Relaxed structures: Al4BNP4

In Al4BNP4, every P atom was replaced by As or Sb. Each began in the structure of Al4BNP4, and the atoms and the lattice relaxed within its symmetry.

Al4BNP4 (R3m), relaxed in mBEEF (VASP):
{"group": "R3m", "cell": {"a": 3.571, "c": 44.548}, "sites": [["Al", "3a", 0, 0, 0.1973], ["Al", "3a", 0, 0, 0.4027], ["Al", "3a", 0, 0, 0.6043], ["Al", "3a", 0, 0, 0.7899], ["B", "3a", 0, 0, 0.003], ["N", "3a", 0, 0, 0.7475], ["P", "3a", 0, 0, 0.1448], ["P", "3a", 0, 0, 0.35], ["P", "3a", 0, 0, 0.5518], ["P", "3a", 0, 0, 0.9588]]}

Al4BNP4 (R3m), relaxed in r2SCAN+SOC (our DFT code):
{"group": "R3m", "cell": {"a": 3.582, "c": 44.724}, "sites": [["Al", "3a", 0, 0, 0.2102], ["Al", "3a", 0, 0, 0.3958], ["Al", "3a", 0, 0, 0.5972], ["Al", "3a", 0, 0, 0.8028], ["B", "3a", 0, 0, 0.997], ["N", "3a", 0, 0, 0.2525], ["P", "3a", 0, 0, 0.0412], ["P", "3a", 0, 0, 0.4482], ["P", "3a", 0, 0, 0.65], ["P", "3a", 0, 0, 0.8552]]}

Al4BNP4 (R3m), relaxed in B3PW91 (VASP):
{"group": "R3m", "cell": {"a": 3.576, "c": 44.729}, "sites": [["Al", "3a", 0, 0, 0.1972], ["Al", "3a", 0, 0, 0.4027], ["Al", "3a", 0, 0, 0.6043], ["Al", "3a", 0, 0, 0.7898], ["B", "3a", 0, 0, 0.003], ["N", "3a", 0, 0, 0.7475], ["P", "3a", 0, 0, 0.1448], ["P", "3a", 0, 0, 0.3499], ["P", "3a", 0, 0, 0.5518], ["P", "3a", 0, 0, 0.9589]]}

Al4BNP4 (R3m), relaxed in LDA (CP2K):
{"group": "R3m", "cell": {"a": 3.543, "c": 44.342}, "sites": [["Al", "3a", 0, 0, 0.1972], ["Al", "3a", 0, 0, 0.4028], ["Al", "3a", 0, 0, 0.6043], ["Al", "3a", 0, 0, 0.7897], ["B", "3a", 0, 0, 0.0032], ["N", "3a", 0, 0, 0.7474], ["P", "3a", 0, 0, 0.1448], ["P", "3a", 0, 0, 0.3499], ["P", "3a", 0, 0, 0.5519], ["P", "3a", 0, 0, 0.959]]}

Al4BNAs4 (R3m), unstable to distortion according to a learned potential, relaxed in PBEsol (our DFT code):
{"group": "R3m", "cell": {"a": 3.697, "c": 46.167}, "sites": [["Al", "3a", 0, 0, 0.1965], ["Al", "3a", 0, 0, 0.4042], ["Al", "3a", 0, 0, 0.604], ["Al", "3a", 0, 0, 0.7884], ["As", "3a", 0, 0, 0.144], ["As", "3a", 0, 0, 0.351], ["As", "3a", 0, 0, 0.5515], ["As", "3a", 0, 0, 0.959], ["B", "3a", 0, 0, 0.0039], ["N", "3a", 0, 0, 0.7475]]}

Al4BNAs4 (R3m), unstable to distortion according to a learned potential, relaxed in mBEEF (VASP):
{"group": "R3m", "cell": {"a": 3.706, "c": 45.976}, "sites": [["Al", "3a", 0, 0, 0.1967], ["Al", "3a", 0, 0, 0.4041], ["Al", "3a", 0, 0, 0.604], ["Al", "3a", 0, 0, 0.7889], ["As", "3a", 0, 0, 0.144], ["As", "3a", 0, 0, 0.3509], ["As", "3a", 0, 0, 0.5513], ["As", "3a", 0, 0, 0.9585], ["B", "3a", 0, 0, 0.0036], ["N", "3a", 0, 0, 0.748]]}

Al4BNAs4 (R3m), unstable to distortion according to a learned potential, relaxed in r2SCAN+SOC (our DFT code):
{"group": "R3m", "cell": {"a": 3.711, "c": 46.098}, "sites": [["Al", "3a", 0, 0, 0.2111], ["Al", "3a", 0, 0, 0.3961], ["Al", "3a", 0, 0, 0.5958], ["Al", "3a", 0, 0, 0.8034], ["As", "3a", 0, 0, 0.0415], ["As", "3a", 0, 0, 0.4487], ["As", "3a", 0, 0, 0.649], ["As", "3a", 0, 0, 0.8559], ["B", "3a", 0, 0, 0.9964], ["N", "3a", 0, 0, 0.252]]}

Al4BNAs4 (R3m), unstable to distortion according to a learned potential, relaxed in B3PW91 (VASP):
{"group": "R3m", "cell": {"a": 3.71, "c": 46.157}, "sites": [["Al", "3a", 0, 0, 0.2112], ["Al", "3a", 0, 0, 0.396], ["Al", "3a", 0, 0, 0.5959], ["Al", "3a", 0, 0, 0.8034], ["As", "3a", 0, 0, 0.0414], ["As", "3a", 0, 0, 0.4487], ["As", "3a", 0, 0, 0.6491], ["As", "3a", 0, 0, 0.856], ["B", "3a", 0, 0, 0.9964], ["N", "3a", 0, 0, 0.252]]}

Al4BNAs4 (R3m), unstable to distortion according to a learned potential, relaxed in HSE06 (our DFT code):
{"group": "R3m", "cell": {"a": 3.703, "c": 46.133}, "sites": [["Al", "3a", 0, 0, 0.1966], ["Al", "3a", 0, 0, 0.4041], ["Al", "3a", 0, 0, 0.604], ["Al", "3a", 0, 0, 0.7886], ["As", "3a", 0, 0, 0.144], ["As", "3a", 0, 0, 0.3509], ["As", "3a", 0, 0, 0.5514], ["As", "3a", 0, 0, 0.9588], ["B", "3a", 0, 0, 0.0037], ["N", "3a", 0, 0, 0.7479]]}

Al4BNAs4 (R3m), unstable to distortion according to a learned potential, relaxed in LDA (CP2K):
{"group": "R3m", "cell": {"a": 3.671, "c": 45.738}, "sites": [["Al", "3a", 0, 0, 0.2114], ["Al", "3a", 0, 0, 0.396], ["Al", "3a", 0, 0, 0.5959], ["Al", "3a", 0, 0, 0.8034], ["As", "3a", 0, 0, 0.0412], ["As", "3a", 0, 0, 0.4486], ["As", "3a", 0, 0, 0.6491], ["As", "3a", 0, 0, 0.856], ["B", "3a", 0, 0, 0.9962], ["N", "3a", 0, 0, 0.2523]]}

Al4BNSb4 (R3m), unstable to distortion according to a learned potential, relaxed in PBEsol (our DFT code):
{"group": "R3m", "cell": {"a": 3.956, "c": 50.03}, "sites": [["Al", "3a", 0, 0, 0.1948], ["Al", "3a", 0, 0, 0.4066], ["Al", "3a", 0, 0, 0.6038], ["Al", "3a", 0, 0, 0.7846], ["B", "3a", 0, 0, 0.0057], ["N", "3a", 0, 0, 0.7474], ["Sb", "3a", 0, 0, 0.1425], ["Sb", "3a", 0, 0, 0.3531], ["Sb", "3a", 0, 0, 0.5513], ["Sb", "3a", 0, 0, 0.9602]]}

Al4BNSb4 (R3m), unstable to distortion according to a learned potential, relaxed in mBEEF (VASP):
{"group": "R3m", "cell": {"a": 3.996, "c": 49.714}, "sites": [["Al", "3a", 0, 0, 0.1953], ["Al", "3a", 0, 0, 0.4064], ["Al", "3a", 0, 0, 0.6039], ["Al", "3a", 0, 0, 0.7855], ["B", "3a", 0, 0, 0.0053], ["N", "3a", 0, 0, 0.7481], ["Sb", "3a", 0, 0, 0.1425], ["Sb", "3a", 0, 0, 0.3527], ["Sb", "3a", 0, 0, 0.5509], ["Sb", "3a", 0, 0, 0.9594]]}

Al4BNSb4 (R3m), unstable to distortion according to a learned potential, relaxed in r2SCAN+SOC (our DFT code):
{"group": "R3m", "cell": {"a": 3.995, "c": 49.889}, "sites": [["Al", "3a", 0, 0, 0.1951], ["Al", "3a", 0, 0, 0.4065], ["Al", "3a", 0, 0, 0.6038], ["Al", "3a", 0, 0, 0.7854], ["B", "3a", 0, 0, 0.0053], ["N", "3a", 0, 0, 0.7481], ["Sb", "3a", 0, 0, 0.1425], ["Sb", "3a", 0, 0, 0.3528], ["Sb", "3a", 0, 0, 0.551], ["Sb", "3a", 0, 0, 0.9594]]}

Al4BNSb4 (R3m), unstable to distortion according to a learned potential, relaxed in HSE06 (our DFT code):
{"group": "R3m", "cell": {"a": 3.983, "c": 49.747}, "sites": [["Al", "3a", 0, 0, 0.1951], ["Al", "3a", 0, 0, 0.4064], ["Al", "3a", 0, 0, 0.6039], ["Al", "3a", 0, 0, 0.7854], ["B", "3a", 0, 0, 0.0055], ["N", "3a", 0, 0, 0.748], ["Sb", "3a", 0, 0, 0.1424], ["Sb", "3a", 0, 0, 0.3527], ["Sb", "3a", 0, 0, 0.551], ["Sb", "3a", 0, 0, 0.9596]]}

Al4BNSb4 (R3m), unstable to distortion according to a learned potential, relaxed in LDA (CP2K):
{"group": "R3m", "cell": {"a": 3.937, "c": 49.388}, "sites": [["Al", "3a", 0, 0, 0.2148], ["Al", "3a", 0, 0, 0.3961], ["Al", "3a", 0, 0, 0.5935], ["Al", "3a", 0, 0, 0.8049], ["B", "3a", 0, 0, 0.9945], ["N", "3a", 0, 0, 0.2522], ["Sb", "3a", 0, 0, 0.0404], ["Sb", "3a", 0, 0, 0.4489], ["Sb", "3a", 0, 0, 0.6471], ["Sb", "3a", 0, 0, 0.8575]]}

Al4BNAs4 (R3m), held on the lattice of Al4BNP4, relaxed in r2SCAN (our DFT code):
{"group": "R3m", "cell": {"a": 3.583, "c": 44.724}, "sites": [["Al", "3a", 0, 0, 0.1963], ["Al", "3a", 0, 0, 0.4041], ["Al", "3a", 0, 0, 0.6038], ["Al", "3a", 0, 0, 0.7883], ["As", "3a", 0, 0, 0.1441], ["As", "3a", 0, 0, 0.3512], ["As", "3a", 0, 0, 0.5516], ["As", "3a", 0, 0, 0.9591], ["B", "3a", 0, 0, 0.0044], ["N", "3a", 0, 0, 0.747]]}

Al4BNAs4 (R3m), held on the lattice of Al4BNP4, relaxed in PBEsol (our DFT code):
{"group": "R3m", "cell": {"a": 3.568, "c": 44.746}, "sites": [["Al", "3a", 0, 0, 0.196], ["Al", "3a", 0, 0, 0.4044], ["Al", "3a", 0, 0, 0.6038], ["Al", "3a", 0, 0, 0.7877], ["As", "3a", 0, 0, 0.144], ["As", "3a", 0, 0, 0.3514], ["As", "3a", 0, 0, 0.5518], ["As", "3a", 0, 0, 0.9598], ["B", "3a", 0, 0, 0.0049], ["N", "3a", 0, 0, 0.7463]]}

Al4BNAs4 (R3m), held on the lattice of Al4BNP4, relaxed in mBEEF (VASP):
{"group": "R3m", "cell": {"a": 3.572, "c": 44.547}, "sites": [["Al", "3a", 0, 0, 0.2117], ["Al", "3a", 0, 0, 0.3961], ["Al", "3a", 0, 0, 0.5959], ["Al", "3a", 0, 0, 0.8036], ["As", "3a", 0, 0, 0.0409], ["As", "3a", 0, 0, 0.4484], ["As", "3a", 0, 0, 0.6488], ["As", "3a", 0, 0, 0.8559], ["B", "3a", 0, 0, 0.9956], ["N", "3a", 0, 0, 0.2531]]}

Al4BNAs4 (R3m), held on the lattice of Al4BNP4, relaxed in r2SCAN+SOC (our DFT code):
{"group": "R3m", "cell": {"a": 3.583, "c": 44.721}, "sites": [["Al", "3a", 0, 0, 0.2117], ["Al", "3a", 0, 0, 0.3962], ["Al", "3a", 0, 0, 0.5959], ["Al", "3a", 0, 0, 0.8037], ["As", "3a", 0, 0, 0.0409], ["As", "3a", 0, 0, 0.4484], ["As", "3a", 0, 0, 0.6488], ["As", "3a", 0, 0, 0.8559], ["B", "3a", 0, 0, 0.9956], ["N", "3a", 0, 0, 0.253]]}

Al4BNAs4 (R3m), held on the lattice of Al4BNP4, relaxed in HSE06 (our DFT code):
{"group": "R3m", "cell": {"a": 3.573, "c": 44.709}, "sites": [["Al", "3a", 0, 0, 0.2119], ["Al", "3a", 0, 0, 0.3961], ["Al", "3a", 0, 0, 0.5959], ["Al", "3a", 0, 0, 0.8038], ["As", "3a", 0, 0, 0.0406], ["As", "3a", 0, 0, 0.4483], ["As", "3a", 0, 0, 0.6488], ["As", "3a", 0, 0, 0.8559], ["B", "3a", 0, 0, 0.9954], ["N", "3a", 0, 0, 0.2532]]}

Al4BNAs4 (R3m), held on the lattice of Al4BNP4, relaxed in LDA (CP2K):
{"group": "R3m", "cell": {"a": 3.544, "c": 44.337}, "sites": [["Al", "3a", 0, 0, 0.1961], ["Al", "3a", 0, 0, 0.4043], ["Al", "3a", 0, 0, 0.6038], ["Al", "3a", 0, 0, 0.788], ["As", "3a", 0, 0, 0.144], ["As", "3a", 0, 0, 0.3513], ["As", "3a", 0, 0, 0.5517], ["As", "3a", 0, 0, 0.9595], ["B", "3a", 0, 0, 0.0047], ["N", "3a", 0, 0, 0.7466]]}
